Crystal record: W3ReO12 (Cm)

W3ReO12 was modelled from W3MoO12 (Cm; itself made from WO3 by substitution) by replacing Mo by Re.

We optimised the atoms and lattice with plane-wave r2SCAN in VASP, keeping the symmetry. For comparison we relaxed it with the machine-learned potential PET-OMAD-S.

Computing times, on virtual CPUs of a shared Intel Xeon server
Method | k-points | One run
r2SCAN (VASP) | 4×4×8 | not given
r2SCAN (GPAW) | 4×4×8 | 13 min on 8 CPUs
rSCAN (Quantum ESPRESSO) | 4×4×8 | not given
PET-OMAD-S | n/a | under 1 s on 1 CPU
One run is the wall time to compute the 16-atom cell from scratch, at fixed geometry with those k-points, plus any analysis of its bands, orbitals and charges, which differs between methods.

The density of states is a broadened average over interpolated bands, and can be 20% or more from the value at the Fermi level itself.

The crystal is monoclinic (Cm). Its primitive cell in extended XYZ format, in Å:
16
Lattice="5.3584 -5.3611 0.0024 5.3584 5.3611 0.0024 0.0017 0 3.8395" pbc="T T T"
O 2.698 0 1.988
O 5.34 2.719 1.885
O 7.971 0 1.92
O 5.34 -2.719 1.885
O 9.345 -1.305 3.826
O 6.694 1.346 3.828
O 4.044 1.355 0.031
O 1.357 1.323 0.008
O 6.694 -1.346 3.828
O 1.357 -1.323 0.008
O 9.345 1.305 3.826
O 4.044 -1.355 0.031
Re 7.945 0 0.108
W 2.821 0 0.213
W 5.377 -2.802 3.687
W 5.377 2.802 3.687

Property | Method and value
Formation energy (eV/atom) | r2SCAN gives −2.125
Volume per atom (Å³) | r2SCAN gives 13.79, PET-OMAD-S gives 13.67
Density of states within 0.4 eV of E_F (states/eV per atom) | r2SCAN gives 0.12

It has no band gap in r2SCAN, and the states at the Fermi level are mainly Re d, W d and O p.

A sample of this composition has been made, with a cell that fits Pm-3m (Helbig, 2008).

At 0 K, PET-OMAD-S finds it unstable, with imaginary vibration at the zone centre (down to 28i cm⁻¹). Local-orbital LDA in the program SIESTA relaxes the crystal into a higher symmetry, or very nearly so.